Computed properties of Ge6SeS5 (Cm)

This crystal was derived from GeSe (R-3m) by replacing 83.3% of the Se by S in an ordered pattern.

Structure relaxed by r2SCAN+rVV10 in our DFT code. Also run on that structure: the hybrid HSE06 (VASP) and the hybrid ωB97X (VASP). Relaxed separately: rVV10 (our DFT code).

Computing times, on virtual CPUs of a shared AMD EPYC server
Method | k-points | One run
r2SCAN+rVV10 (our DFT code) | 5×5×3 | 1.7 min on 1 CPU
rVV10 (our DFT code) | 5×5×3 | 59 s on 1 CPU
ωB97X (VASP) | 3×3×2 | not given
HSE06 (VASP) | 3×3×2 | not given
One run is the wall time to compute the 12-atom cell from scratch, at fixed geometry with those k-points, plus any analysis of its bands, orbitals and charges, which differs between methods.

The ωB97X k-mesh misses a band edge, which was reached by a step of 0.60 eV along the r2SCAN+rVV10 bands. The formation energy's elemental references include the S8 molecule. ωB97X is a long-range-corrected hybrid that was fitted to molecules, and leaves out a solid's screening. ωB97X typically makes a semiconductor's gap 4.2 eV too wide.

The crystal is monoclinic (Cm). Its primitive cell in POSCAR format:
Ge6SeS5
1.0
-5.4478 3.1454 -0.0002
5.4477 3.1452 0.0003
-1.8162 -1.0486 -7.5896
Ge S Se
6 5 1
Direct
0 0.8774 0.6324
0.3332 0.5441 0.6324
0.6668 0.2108 0.6324
0.6617 0.4571 0.3713
0 0.1189 0.3714
0.3383 0.7954 0.3713
0.3341 0.2643 0.7929
0.6659 0.9302 0.7929
0 0.5985 0.7932
0.3334 0.0701 0.2103
0.6666 0.7367 0.2103
0 0.3965 0.1894

Band gap (eV): r2SCAN+rVV10 gives 0.25, HSE06 gives 0.42, rVV10 gives 0.29, ωB97X gives 3.63
Formation energy (eV/atom): r2SCAN+rVV10 gives −0.310, rVV10 gives −0.358
Volume per atom (Å³): r2SCAN+rVV10 gives 21.67, rVV10 gives 23.16
Bulk modulus (GPa): rVV10 gives 32
Shear modulus (GPa): rVV10 gives 19

The polar vibrations of monochalcogenides of Ge, Sn or Pb are sensitive to the pseudopotential, the basis and, with a narrow gap or none, the k-mesh. Under one functional, two programs can differ on them by tens of cm⁻¹, and even on whether the cell is stable, so a difference between methods needn't come from the functional. At 0 K, r2SCAN+rVV10 finds no imaginary vibration at the zone centre.